Relaxed structures from a DFT study of P on O's site in TiO2 (I41/amd)

They can include metastable forms and reference structures, such as a clean host or a free molecule. Learned potentials proposed many of the starting structures, and made any amorphous part.

A periodic cell (O95PTi48, charge -1), relaxed in r2SCAN:
144
Lattice="0 -7.5551 9.58 0 7.5551 9.58 -11.3326 -7.5551 0" pbc="T T T"
O -3.898 -2.861 0.771
Ti -7.534 -4.725 1.191
O -5.672 -4.758 1.605
O -1.965 -1.317 1.681
O -11.317 -8.611 3.229
O -7.547 -4.722 3.188
O -3.786 -4.719 3.174
O -3.798 -0.868 3.226
Ti -9.438 -8.502 3.612
Ti -9.434 -4.713 3.612
Ti -5.665 -4.723 3.597
Ti -1.903 -0.983 3.589
O -9.465 -6.609 3.988
O -5.658 -6.611 4.003
O -1.934 -2.852 4.023
O -5.661 -2.83 3.993
O -1.839 0.942 3.977
O -9.418 -8.497 5.58
O -9.417 -4.717 5.581
O -5.667 -4.72 5.579
O -1.891 -4.729 5.574
O -1.904 -0.953 5.588
O -5.669 -0.945 5.587
O -1.903 2.837 5.583
Ti -9.431 -10.394 5.984
Ti -9.425 -6.607 5.982
Ti -5.646 -6.611 5.99
Ti -9.432 -2.82 5.985
Ti -5.662 -2.83 5.981
Ti -1.894 -2.842 5.991
Ti -1.891 0.939 5.957
O -11.328 -10.38 6.371
O -11.323 -6.609 6.354
O -7.539 -6.61 6.391
O -3.783 -6.608 6.392
O -11.329 -2.84 6.372
O -7.545 -2.82 6.389
O -3.78 -2.84 6.395
O -3.783 0.944 6.367
O -1.912 -6.617 7.911
O -1.89 0.947 7.941
O -9.424 -10.346 7.958
O -9.426 -6.61 7.954
O -5.654 -6.612 7.985
O -9.424 -2.874 7.959
O -1.888 -2.861 7.98
O -5.665 -2.841 7.968
O -5.667 0.944 7.972
O -1.886 4.749 7.979
Ti 0.001 0.945 8.325
Ti -11.326 -10.39 8.351
Ti -7.551 -10.385 8.38
Ti -7.543 -6.612 8.38
Ti -3.761 -6.608 8.397
Ti -0.023 -6.608 8.442
Ti -11.326 -2.83 8.353
Ti -7.551 -2.839 8.381
Ti -3.783 -2.833 8.385
Ti -7.574 0.942 8.377
Ti -3.774 0.947 8.354
O -11.309 -8.471 8.745
O -11.305 -4.748 8.746
O -11.195 -12.232 8.789
O -7.539 -8.498 8.791
O -3.765 -8.494 8.817
O -7.538 -4.725 8.791
O -3.762 -4.726 8.814
O -11.194 -0.988 8.788
O -7.55 -0.95 8.787
O -3.749 -0.94 8.764
O -3.751 2.833 8.766
O -3.902 -2.801 10.348
O -0.039 -2.72 10.314
O -3.798 0.945 10.342
O -0.028 0.945 10.336
O -0.049 4.611 10.315
O -7.549 -10.388 10.372
O -7.555 -6.612 10.369
O -3.653 -6.609 10.417
O -7.549 -2.836 10.372
O -7.575 0.944 10.367
P -0.782 -6.61 10.619
Ti -11.258 -12.087 10.826
Ti -7.554 -8.499 10.78
Ti -3.765 -8.527 10.806
Ti -7.551 -4.726 10.78
Ti -3.758 -4.687 10.804
Ti -11.257 -1.132 10.825
Ti -7.532 -0.944 10.772
Ti -3.776 -0.933 10.76
Ti -0.008 -0.897 10.761
Ti -3.782 2.829 10.762
Ti -0.007 2.787 10.761
O -9.423 -12.264 11.191
O -9.45 -8.481 11.181
O -5.672 -8.491 11.197
O -9.449 -4.739 11.179
O -5.669 -4.731 11.196
O -9.424 -0.956 11.192
O -5.671 -0.906 11.184
O -1.905 -0.935 11.173
O -1.906 2.817 11.173
O -1.961 -4.345 11.258
O -11.315 -12.164 12.809
O -7.569 -8.497 12.764
O -3.795 -4.798 12.804
O -7.567 -4.724 12.763
O -0.011 -0.951 12.756
O -7.548 -0.943 12.767
O -3.785 -0.946 12.752
O -0.009 2.842 12.756
Ti -9.456 -8.489 13.172
Ti -5.682 -8.489 13.178
Ti -9.453 -4.726 13.17
Ti -5.676 -4.73 13.175
Ti -1.895 -4.704 13.172
Ti -5.667 -0.943 13.174
Ti -1.901 -0.948 13.169
Ti -1.898 2.817 13.165
O -1.906 0.942 13.549
O -9.41 -10.376 13.581
O -9.453 -6.608 13.575
O -5.727 -6.61 13.59
O -9.408 -2.841 13.581
O -5.66 -2.836 13.572
O -1.93 -2.817 13.603
O -9.45 -8.495 15.162
O -9.447 -4.721 15.162
O -5.667 -4.72 15.166
O -5.665 -0.946 15.158
O -1.891 -0.942 15.154
Ti -9.476 -6.607 15.587
Ti -5.683 -6.609 15.572
Ti -5.66 -2.836 15.561
Ti -1.893 -2.83 15.569
Ti -1.871 0.943 15.557
O -0.005 0.945 15.943
O -7.563 -6.609 15.973
O -7.543 -2.844 15.969
O -3.779 -2.826 15.977
O -5.665 -2.826 17.549
O -9.436 -6.612 17.555
Ti -3.783 -2.828 17.965
O -7.551 -4.718 18.367

A periodic cell (O95PTi48, charge +1), relaxed in r2SCAN:
144
Lattice="0 -7.5551 9.58 0 7.5551 9.58 -11.3326 -7.5551 0" pbc="T T T"
O -3.662 -2.779 0.81
Ti -7.565 -4.73 1.194
O -1.786 -0.541 1.51
O -5.669 -4.674 1.583
O -3.708 -0.955 3.121
O -11.304 -8.604 3.167
O -7.555 -4.726 3.179
O -3.783 -4.697 3.172
Ti -9.397 -8.509 3.642
Ti -9.428 -4.732 3.614
Ti -5.663 -4.711 3.576
Ti -5.647 -0.939 3.598
Ti -1.845 -0.937 3.673
O -9.453 -6.625 4.003
O -5.661 -6.602 3.982
O -5.645 -2.821 3.978
O -1.885 -2.826 3.977
O -1.859 0.968 4.001
O -9.442 -8.513 5.591
O -9.421 -4.727 5.586
O -5.698 -4.704 5.558
O -1.886 -4.714 5.552
O -5.635 -0.943 5.561
O -1.86 -0.94 5.573
O -1.925 2.859 5.621
Ti -9.434 -10.414 5.997
Ti -9.438 -6.61 5.994
Ti -5.683 -6.596 5.961
Ti -1.877 -2.859 5.989
Ti -9.422 -2.833 5.98
Ti -5.657 -2.831 5.974
Ti -1.894 0.988 5.993
O -3.816 -6.55 6.343
O -11.324 -10.434 6.404
O -11.331 -6.613 6.379
O -7.562 -6.615 6.388
O -11.331 -2.845 6.373
O -7.54 -2.799 6.378
O -3.762 -2.821 6.38
O -3.774 0.944 6.383
O -1.946 -6.693 7.838
O -9.445 -10.441 7.982
O -9.438 -6.634 7.97
O -5.671 -6.596 7.959
O -9.419 -2.903 7.955
O -1.872 -2.878 7.973
O -5.656 -2.838 7.954
O -5.662 0.956 7.965
O -1.888 0.961 7.967
O -1.879 4.785 7.977
Ti -11.33 -6.66 8.346
Ti -3.792 -6.558 8.343
Ti -11.327 -2.895 8.33
Ti -11.323 -10.479 8.394
Ti -7.549 -10.394 8.391
Ti -7.551 -6.612 8.381
Ti -7.547 -2.836 8.37
Ti -3.779 -2.807 8.367
Ti -7.566 0.948 8.366
Ti -3.783 0.97 8.375
O -11.33 -8.541 8.764
O -7.556 -8.503 8.792
O -3.814 -8.456 8.791
O -11.3 -4.764 8.758
O -7.538 -4.725 8.785
O -3.741 -4.697 8.789
O -11.12 -1.014 8.774
O -7.543 -0.944 8.776
O -3.738 -0.919 8.762
O -3.772 2.872 8.788
O -11.315 -12.395 8.954
O -3.898 -2.783 10.332
O -0.008 0.92 10.345
O -0.162 4.632 10.334
O -7.596 -10.391 10.38
O -11.298 -10.348 10.366
O -7.559 -6.609 10.369
O -3.767 -6.544 10.372
O -7.553 -2.825 10.358
O -7.532 0.948 10.359
O -3.799 0.967 10.356
P -1.008 -6.75 10.498
Ti -7.595 -8.497 10.771
Ti -3.872 -8.447 10.751
Ti -7.561 -4.717 10.767
Ti -3.803 -4.648 10.795
Ti -11.103 -1.165 10.782
Ti -7.465 -0.938 10.755
Ti -3.755 -0.914 10.757
Ti -0.004 -0.922 10.766
Ti -0.008 2.773 10.764
Ti -3.777 2.861 10.765
Ti -0.025 -4.558 10.944
O -9.473 -12.347 11.206
O -9.446 -8.475 11.184
O -5.668 -8.475 11.159
O -9.456 -4.698 11.167
O -5.683 -4.683 11.196
O -1.888 -0.962 11.162
O -9.361 -0.903 11.182
O -5.646 -0.908 11.187
O -1.897 2.77 11.174
O -1.979 -4.33 11.295
O -3.768 -0.943 12.749
O -0.004 2.834 12.748
O -11.331 -8.518 12.755
O -7.535 -8.507 12.758
O -3.819 -4.787 12.801
O -7.573 -4.741 12.759
O -0.018 -4.678 12.849
O -7.53 -0.963 12.771
Ti -1.896 2.833 13.146
Ti -9.437 -8.5 13.178
Ti -9.454 -4.729 13.166
Ti -5.702 -4.72 13.186
Ti -1.962 -4.675 13.213
Ti -5.644 -0.945 13.186
Ti -1.886 -0.937 13.162
O -1.903 0.949 13.521
O -9.421 -10.393 13.571
O -9.45 -6.617 13.565
O -5.671 -6.618 13.574
O -9.417 -2.846 13.584
O -5.654 -2.834 13.588
O -1.928 -2.808 13.616
O -1.899 -0.925 15.14
O -9.45 -8.504 15.155
O -9.433 -4.732 15.152
O -5.677 -4.72 15.169
O -5.667 -0.939 15.158
Ti -1.916 0.956 15.52
Ti -9.441 -6.613 15.565
Ti -5.665 -6.608 15.565
Ti -5.665 -2.828 15.576
Ti -1.899 -2.794 15.577
O -0.01 0.939 15.925
O -7.548 -6.63 15.96
O -7.551 -2.829 15.985
O -3.781 -2.806 15.99
O -9.438 -6.595 17.535
O -5.662 -2.823 17.573
Ti -0.029 0.834 17.893
Ti -3.77 -2.794 17.97
O -7.545 -4.722 18.369

A periodic cell (O95PTi48, charge +3), relaxed in r2SCAN:
144
Lattice="0 -7.5551 9.58 0 7.5551 9.58 -11.3326 -7.5551 0" pbc="T T T"
O -3.654 -2.805 0.79
Ti -7.472 -4.734 1.176
O -1.835 -0.426 1.515
O -5.639 -4.673 1.586
O -3.718 -0.971 3.1
O -7.542 -4.71 3.181
O -3.768 -4.7 3.169
O -0.008 -1.005 3.179
Ti -9.389 -8.501 3.649
Ti -5.642 -4.711 3.594
Ti -5.664 -0.947 3.607
Ti -9.39 -4.72 3.652
Ti -1.891 -0.937 3.7
O -9.469 -6.611 4.004
O -5.663 -6.612 3.957
O -5.639 -2.822 3.993
O -1.875 -2.823 3.979
O -1.86 0.947 4.045
O -1.908 -4.72 5.539
O -9.457 -8.506 5.589
O -9.456 -4.716 5.589
O -5.714 -4.712 5.557
O -1.913 -0.951 5.594
O -5.672 -0.943 5.565
O -1.913 2.845 5.595
Ti -5.721 -6.611 5.93
Ti -9.444 -10.41 5.993
Ti -9.464 -6.611 5.995
Ti -1.905 -2.877 5.985
Ti -9.444 -2.81 5.992
Ti -5.681 -2.838 5.987
Ti -1.92 0.947 6.039
O -3.851 -6.595 6.293
O -7.596 -6.613 6.376
O -0.011 -2.853 6.402
O -7.567 -2.821 6.396
O -3.785 -2.84 6.387
O -3.791 0.943 6.4
O -0.024 0.945 6.398
O -0.012 4.739 6.404
O -1.988 -6.675 7.763
O -5.704 -6.618 7.924
O -9.464 -10.437 7.983
O -9.463 -6.618 7.974
O -5.671 -2.852 7.976
O -1.888 -2.878 7.962
O -9.463 -2.797 7.983
O -5.683 0.941 7.964
O -1.906 0.94 7.996
O -1.889 4.771 7.966
Ti -3.837 -6.617 8.293
Ti -7.561 -10.4 8.381
Ti -7.572 -6.618 8.373
Ti -7.561 -2.836 8.381
Ti -3.782 -2.845 8.365
Ti -0.012 -2.842 8.36
Ti -7.595 0.937 8.366
Ti -3.82 0.939 8.393
Ti -0.009 0.938 8.359
Ti -0.011 4.72 8.36
O -7.581 -8.509 8.782
O -3.809 -8.496 8.756
O -7.584 -4.727 8.78
O -3.778 -4.741 8.751
O -3.792 -0.961 8.785
O -0.004 -0.969 8.779
O -7.549 -0.947 8.783
O -3.788 2.84 8.786
O -0.003 2.849 8.779
O -0.004 -4.796 8.914
O -11.318 -0.883 8.919
O -3.927 -6.616 10.311
O -7.591 -10.401 10.368
O -11.311 -6.616 10.351
O -7.553 -6.617 10.362
P -1.314 -6.614 10.421
O -3.658 -2.872 10.365
O -7.58 -2.835 10.365
O -0.054 -2.807 10.399
O -7.49 0.937 10.364
O -3.796 0.939 10.37
O -0.072 4.684 10.402
Ti -3.93 -8.502 10.729
Ti -3.926 -4.727 10.729
Ti -7.608 -8.509 10.758
Ti -7.606 -4.728 10.756
Ti -3.75 -0.953 10.758
Ti -7.468 -0.945 10.754
Ti -0.001 -0.902 10.783
Ti -3.75 2.837 10.76
Ti 0 2.779 10.783
Ti -11.14 -12.103 10.856
Ti -11.138 -1.133 10.853
O -1.833 -5.247 11.098
O -9.395 -12.382 11.181
O -9.45 -8.509 11.182
O -5.696 -8.548 11.161
O -9.449 -4.714 11.179
O -5.693 -4.686 11.158
O -5.637 -1.009 11.167
O -9.391 -0.874 11.18
O -1.876 -0.92 11.158
O -1.877 2.792 11.162
O -3.718 -4.698 12.678
O -3.767 -0.964 12.748
O -11.322 -8.506 12.755
O -7.539 -8.483 12.761
O -11.321 -4.718 12.755
O -7.538 -4.743 12.758
O -0.009 -4.652 12.761
O -7.539 -0.954 12.762
Ti -1.883 -0.944 13.142
Ti -1.883 2.837 13.142
Ti -9.432 -8.489 13.185
Ti -9.431 -4.728 13.183
Ti -5.663 -4.724 13.184
Ti -5.64 -0.961 13.176
Ti -1.892 -4.721 13.283
O -1.892 0.945 13.487
O -9.423 -10.385 13.581
O -9.447 -6.609 13.574
O -5.596 -6.613 13.558
O -9.424 -2.835 13.579
O -5.64 -2.849 13.574
O -1.881 -2.84 13.561
O -5.671 -4.728 15.143
O -5.702 -0.957 15.139
O -1.907 -0.944 15.114
O -9.46 -8.495 15.159
O -9.449 -4.724 15.156
Ti -1.956 0.948 15.472
Ti -9.46 -6.609 15.577
Ti -5.682 -6.612 15.57
Ti -5.681 -2.833 15.568
Ti -1.906 -2.781 15.569
O -0.032 0.959 15.937
O -7.566 -6.613 15.963
O -7.566 -2.843 15.977
O -3.785 -2.83 15.969
O -9.475 -6.617 17.547
O -5.673 -2.837 17.557
Ti -3.784 -2.832 17.948
Ti -0.098 0.938 17.869
O -7.552 -4.732 18.364

A periodic cell (O95PTi48, atomic moments summing to 0.6 μB), relaxed in r2SCAN:
144
Lattice="0 -7.5551 9.58 0 7.5551 9.58 -11.3326 -7.5551 0" pbc="T T T"
O -3.87 -2.86 0.78
Ti -7.536 -4.729 1.193
O -5.684 -4.753 1.601
O -1.951 -1.227 1.659
O -11.326 -8.677 3.244
O -7.563 -4.727 3.184
O -3.8 -4.727 3.175
O -3.801 -0.881 3.219
Ti -9.44 -8.498 3.628
Ti -9.442 -4.716 3.626
Ti -5.676 -4.725 3.599
Ti -1.917 -0.981 3.609
O -9.502 -6.609 3.983
O -5.671 -6.614 4.004
O -1.973 -2.859 4.019
O -5.675 -2.833 3.99
O -1.836 0.938 3.974
O -9.4 -8.499 5.578
O -9.4 -4.723 5.581
O -5.655 -4.725 5.577
O -1.866 -4.737 5.581
O -1.887 -0.957 5.585
O -5.649 -0.95 5.581
O -1.887 2.836 5.582
Ti -9.41 -10.404 5.984
Ti -9.404 -6.607 5.992
Ti -5.634 -6.619 5.985
Ti -1.892 -2.855 5.986
Ti -9.411 -2.815 5.985
Ti -5.651 -2.835 5.978
Ti -5.661 0.938 5.984
Ti -1.884 0.937 5.958
O -11.318 -10.384 6.367
O -11.311 -6.615 6.356
O -7.523 -6.619 6.385
O -3.768 -6.615 6.4
O -11.321 -2.849 6.369
O -7.533 -2.822 6.386
O -3.772 -2.844 6.394
O -3.77 0.936 6.366
O -9.41 -6.609 7.949
O -1.882 -6.62 7.945
O -1.88 0.948 7.939
O -9.414 -10.353 7.955
O -5.644 -6.61 7.987
O -9.414 -2.867 7.955
O -1.88 -2.869 7.971
O -5.655 -2.835 7.969
O -5.652 0.947 7.97
O -1.881 4.765 7.973
Ti -11.322 -10.391 8.328
Ti -11.32 -6.611 8.304
Ti -11.325 -2.835 8.328
Ti -7.541 -10.387 8.383
Ti -7.528 -6.614 8.382
Ti -3.757 -6.61 8.394
Ti -7.544 -2.841 8.383
Ti -3.778 -2.829 8.386
Ti -7.543 0.942 8.378
Ti -3.761 0.946 8.358
O -11.291 -8.471 8.736
O -11.282 -4.749 8.738
O -11.192 -12.243 8.818
O -7.527 -8.501 8.791
O -3.775 -8.495 8.813
O -7.527 -4.726 8.79
O -3.767 -4.727 8.808
O -11.177 -0.984 8.818
O -7.538 -0.948 8.788
O -3.732 -0.943 8.765
O -3.732 2.833 8.768
O -0.086 -2.704 10.306
O -3.825 0.943 10.341
O -0.038 0.943 10.331
O -0.122 4.587 10.308
O -7.573 -10.392 10.375
O -7.567 -6.613 10.366
O -3.629 -6.611 10.407
O -7.569 -2.835 10.373
O -3.87 -2.807 10.355
O -7.588 0.941 10.367
P -0.697 -6.615 10.683
Ti -7.561 -8.5 10.778
Ti -3.775 -8.523 10.795
Ti -7.561 -4.729 10.777
Ti -3.774 -4.698 10.79
Ti -7.532 -0.945 10.771
Ti -3.787 -0.932 10.764
Ti -0.013 -0.879 10.761
Ti -3.786 2.825 10.765
Ti -0.016 2.766 10.764
Ti -11.272 -12.013 10.862
Ti -11.264 -1.221 10.867
O -9.453 -12.29 11.187
O -9.459 -8.481 11.179
O -5.675 -8.486 11.189
O -9.46 -4.732 11.177
O -5.673 -4.739 11.187
O -1.945 -4.437 11.234
O -9.447 -0.945 11.185
O -5.684 -0.924 11.18
O -1.913 -0.91 11.179
O -1.916 2.78 11.184
O -11.327 -12.106 12.823
O -7.573 -8.497 12.758
O -3.799 -4.796 12.793
O -7.571 -4.732 12.756
O -0.018 -0.964 12.754
O -7.56 -0.936 12.765
O -3.798 -0.938 12.751
O -0.018 2.852 12.754
Ti -9.458 -8.494 13.166
Ti -5.686 -8.494 13.174
Ti -9.458 -4.721 13.164
Ti -5.684 -4.736 13.17
Ti -1.916 -4.698 13.186
Ti -5.676 -0.949 13.181
Ti -1.91 -0.937 13.163
Ti -1.912 2.814 13.166
O -9.401 -10.374 13.582
O -9.463 -6.609 13.575
O -5.731 -6.614 13.586
O -9.396 -2.847 13.58
O -5.673 -2.842 13.569
O -1.975 -2.816 13.597
O -1.915 0.941 13.564
O -9.44 -8.496 15.163
O -9.439 -4.727 15.163
O -5.649 -4.728 15.16
O -5.652 -0.953 15.156
O -1.868 -0.94 15.158
Ti -9.434 -6.608 15.568
Ti -5.65 -2.848 15.558
Ti -1.893 -2.825 15.565
Ti -1.865 0.938 15.576
O -11.318 -6.615 15.952
O -7.544 -6.618 15.973
O -7.532 -2.854 15.968
O -3.772 -2.836 15.976
O -9.422 -6.604 17.555
O -5.655 -2.831 17.55
Ti -11.306 -6.62 17.964
Ti -3.778 -2.833 17.968
O -7.535 -4.721 18.369

A periodic cell (O95PTi48, charge +2, atomic moments summing to 0.6 μB), relaxed in r2SCAN:
144
Lattice="0 -7.5551 9.58 0 7.5551 9.58 -11.3326 -7.5551 0" pbc="T T T"
O -3.686 -2.778 0.82
Ti -7.571 -4.716 1.202
O -1.799 -0.637 1.467
O -5.671 -4.671 1.596
O -11.322 -8.558 3.144
O -3.713 -0.95 3.133
O -7.567 -4.707 3.181
O -3.784 -4.702 3.184
Ti -9.411 -8.493 3.642
Ti -9.444 -4.724 3.6
Ti -5.668 -4.697 3.582
Ti -5.659 -0.926 3.612
Ti -1.857 -0.941 3.716
O -9.456 -6.611 3.999
O -5.674 -6.587 4.001
O -5.65 -2.811 3.983
O -1.879 -2.833 3.996
O -1.876 0.974 3.99
O -9.44 -8.499 5.585
O -9.42 -4.715 5.581
O -5.676 -4.695 5.574
O -1.87 -4.715 5.583
O -5.629 -0.929 5.561
O -1.859 -0.933 5.581
O -1.91 2.871 5.61
Ti -9.425 -10.399 5.994
Ti -9.427 -6.592 5.986
Ti -5.682 -6.581 5.975
Ti -1.884 -2.872 6.003
Ti -9.411 -2.824 5.977
Ti -5.655 -2.822 5.977
Ti -1.893 1.015 5.981
O -11.32 -10.4 6.413
O -11.326 -6.602 6.367
O -7.551 -6.605 6.388
O -3.791 -6.549 6.39
O -11.328 -2.842 6.38
O -7.539 -2.791 6.375
O -3.758 -2.805 6.386
O -3.767 0.958 6.38
O -1.902 -6.668 7.942
O -9.446 -10.458 7.986
O -9.437 -6.624 7.963
O -5.672 -6.584 7.979
O -9.417 -2.873 7.955
O -1.871 -2.898 7.987
O -5.657 -2.809 7.956
O -5.645 0.963 7.97
O -1.881 0.983 7.956
O -1.876 4.809 7.99
Ti -11.326 -6.634 8.32
Ti -11.32 -2.897 8.314
Ti -11.317 -10.407 8.373
Ti -7.539 -10.385 8.398
Ti -7.553 -6.602 8.39
Ti -3.801 -6.552 8.369
Ti -7.545 -2.826 8.38
Ti -3.783 -2.792 8.373
Ti -7.521 0.962 8.388
Ti -3.762 0.979 8.38
O -11.3 -4.75 8.747
O -7.569 -8.494 8.794
O -3.835 -8.449 8.802
O -7.548 -4.712 8.786
O -3.771 -4.685 8.799
O -11.123 -0.978 8.787
O -0.012 -0.976 8.756
O -7.546 -0.93 8.787
O -3.714 -0.907 8.766
O -3.764 2.881 8.796
O -0.014 -4.873 8.995
O -3.924 -2.764 10.337
O -0.01 0.934 10.329
O -0.135 4.629 10.329
O -7.602 -10.377 10.387
O -11.244 -10.317 10.372
O -7.566 -6.596 10.367
O -3.674 -6.536 10.392
O -7.531 -2.817 10.365
O -7.525 0.962 10.366
O -3.793 0.976 10.358
P -1.133 -6.784 10.594
Ti -7.618 -8.484 10.773
Ti -3.904 -8.466 10.763
Ti -7.56 -4.708 10.769
Ti -3.804 -4.624 10.794
Ti -11.1 -1.177 10.759
Ti -7.467 -0.93 10.762
Ti -3.767 -0.903 10.765
Ti -0.016 -0.881 10.788
Ti -0.013 2.78 10.776
Ti -3.783 2.862 10.774
Ti -0.038 -4.491 10.892
O -9.487 -12.348 11.194
O -9.452 -8.443 11.191
O -5.682 -8.439 11.164
O -9.457 -4.696 11.17
O -5.681 -4.705 11.195
O -1.889 -0.957 11.172
O -9.366 -0.886 11.175
O -5.65 -0.879 11.198
O -1.899 2.778 11.188
O -1.974 -4.269 11.277
O -7.544 -8.507 12.765
O -3.811 -4.759 12.796
O -7.572 -4.709 12.762
O -0.031 -4.698 12.815
O -7.541 -0.958 12.779
O -3.773 -0.919 12.757
O -0.006 -0.927 12.755
O -0.005 2.819 12.75
Ti -9.441 -8.492 13.186
Ti -9.453 -4.711 13.162
Ti -5.698 -4.703 13.184
Ti -1.953 -4.653 13.202
Ti -5.657 -0.927 13.198
Ti -1.899 -0.919 13.171
Ti -1.899 2.829 13.156
O -9.452 -10.383 13.566
O -9.434 -6.603 13.576
O -5.673 -6.6 13.577
O -9.45 -2.833 13.583
O -5.652 -2.818 13.59
O -1.921 -2.789 13.624
O -1.903 0.957 13.574
O -9.447 -8.492 15.158
O -9.428 -4.718 15.157
O -5.677 -4.705 15.171
O -5.646 -0.923 15.168
O -1.89 -0.913 15.168
Ti -9.389 -6.595 15.548
Ti -5.644 -6.587 15.56
Ti -5.664 -2.814 15.577
Ti -1.9 -2.78 15.588
Ti -1.92 0.954 15.574
O -11.321 -6.612 15.959
O -7.534 -6.627 15.965
O -7.55 -2.803 15.985
O -3.777 -2.806 15.998
O -9.411 -6.562 17.548
O -5.661 -2.815 17.573
Ti -11.282 -6.703 17.849
Ti -3.768 -2.79 17.975
O -7.526 -4.71 18.376

A periodic cell (O95PTi48, charge +5), relaxed in r2SCAN:
144
Lattice="0 -7.5551 9.58 0 7.5551 9.58 -11.3326 -7.5551 0" pbc="T T T"
O -3.653 -2.811 0.8
Ti -7.493 -4.713 1.172
O -1.894 -0.389 1.373
O -5.659 -4.654 1.599
O -3.729 -0.978 3.098
O -0.072 -0.978 3.103
O -7.575 -4.726 3.178
O -3.787 -4.702 3.177
Ti -9.428 -8.485 3.613
Ti -9.431 -4.721 3.613
Ti -5.666 -4.706 3.6
Ti -5.699 -0.955 3.609
Ti -1.916 -0.928 3.697
O -9.529 -6.604 3.981
O -5.665 -6.606 3.999
O -5.679 -2.831 4.005
O -1.89 -2.823 3.978
O -1.887 0.947 4.02
O -9.446 -8.492 5.559
O -9.447 -4.717 5.558
O -5.615 -4.725 5.586
O -1.875 -4.716 5.562
O -5.645 -0.943 5.559
O -1.893 -0.95 5.574
O -1.894 2.844 5.576
Ti -9.421 -10.386 5.984
Ti -9.448 -6.604 5.967
Ti -5.705 -6.606 5.96
Ti -1.895 -2.876 6.004
Ti -9.42 -2.82 5.986
Ti -5.661 -2.839 5.996
Ti -1.888 0.947 6.011
O -11.331 -10.362 6.396
O -7.56 -6.606 6.359
O -11.331 -2.857 6.399
O -7.549 -2.834 6.38
O -3.765 -2.812 6.397
O -3.754 0.947 6.385
O -0.006 0.947 6.385
O -3.667 -6.608 6.522
O -5.631 0.949 7.935
O -9.441 -10.398 7.964
O -9.455 -6.607 7.95
O -5.738 -6.603 7.95
O -1.872 -2.914 7.974
O -9.44 -2.815 7.965
O -5.662 -2.826 7.978
O -1.883 0.946 7.98
O -1.873 4.813 7.977
Ti -11.317 -10.364 8.33
Ti -11.316 -2.857 8.332
Ti -0.001 0.944 8.347
Ti -7.547 -10.386 8.38
Ti -7.619 -6.606 8.398
Ti -3.981 -6.605 8.435
Ti -7.545 -2.826 8.38
Ti -3.771 -2.826 8.375
Ti -7.446 0.949 8.389
Ti -3.762 0.951 8.395
O -11.331 -8.51 8.781
O -7.573 -8.494 8.791
O -3.864 -8.499 8.783
O -1.895 -6.612 8.769
O -7.576 -4.717 8.792
O -3.858 -4.716 8.784
O -7.523 -0.935 8.777
O -3.771 -0.946 8.789
O -3.771 2.844 8.789
O 0.001 2.846 8.781
O -11.209 -12.326 8.858
O -11.205 -0.892 8.86
O -11.317 -6.61 10.345
P -1.43 -6.61 10.258
O -7.634 -10.395 10.362
O -7.569 -6.605 10.374
O -4.073 -6.608 10.386
O -7.629 -2.815 10.363
O -3.657 -2.847 10.381
O -0.074 -2.803 10.396
O -3.812 0.949 10.368
O -7.471 0.95 10.354
O -0.072 4.694 10.399
Ti -3.98 -8.529 10.746
Ti -3.976 -4.681 10.748
Ti -11.17 -12.092 10.778
Ti -7.638 -8.501 10.762
Ti -7.637 -4.706 10.762
Ti -11.169 -1.126 10.78
Ti -7.491 -0.938 10.752
Ti -3.775 -0.938 10.767
Ti -0.022 -0.887 10.789
Ti -3.776 2.84 10.767
Ti -0.021 2.775 10.789
O -1.895 -5.276 10.953
O -9.431 -12.386 11.148
O -5.738 -8.615 11.179
O -9.476 -8.511 11.19
O -9.475 -4.703 11.19
O -5.737 -4.603 11.179
O -5.658 -1.002 11.18
O -1.894 -0.901 11.174
O -9.43 -0.831 11.15
O -1.894 2.792 11.175
O -3.727 -4.68 12.679
O -0.071 -4.679 12.681
O -7.57 -8.467 12.778
O -7.57 -4.743 12.778
O -3.786 -0.957 12.758
O -7.573 -0.929 12.759
O -0.018 -0.914 12.761
O -0.017 2.807 12.761
Ti -1.905 -1.003 13.136
Ti -1.906 2.894 13.134
Ti -9.462 -8.509 13.182
Ti -9.463 -4.7 13.184
Ti -5.703 -4.702 13.19
Ti -5.663 -0.951 13.181
Ti -1.915 -4.73 13.279
O -5.596 -6.606 13.537
O -1.957 0.946 13.537
O -9.469 -10.389 13.564
O -9.454 -6.605 13.585
O -9.47 -2.82 13.563
O -5.677 -2.827 13.585
O -1.889 -2.839 13.56
O -5.648 -4.717 15.14
O -1.876 -0.947 15.142
O -9.484 -8.49 15.169
O -9.481 -4.72 15.168
O -5.615 -0.933 15.167
Ti -1.948 0.948 15.368
Ti -9.335 -6.605 15.509
Ti -5.61 -6.608 15.517
Ti -5.661 -2.821 15.576
Ti -1.895 -2.785 15.59
O -7.524 -6.609 15.925
O -3.765 -2.85 15.978
O -7.549 -2.823 15.96
O -0.124 0.945 16.065
O -9.358 -6.605 17.535
O -5.664 -2.834 17.557
Ti -11.127 -6.611 17.847
Ti -3.773 -2.829 17.956
O -7.522 -4.721 18.357
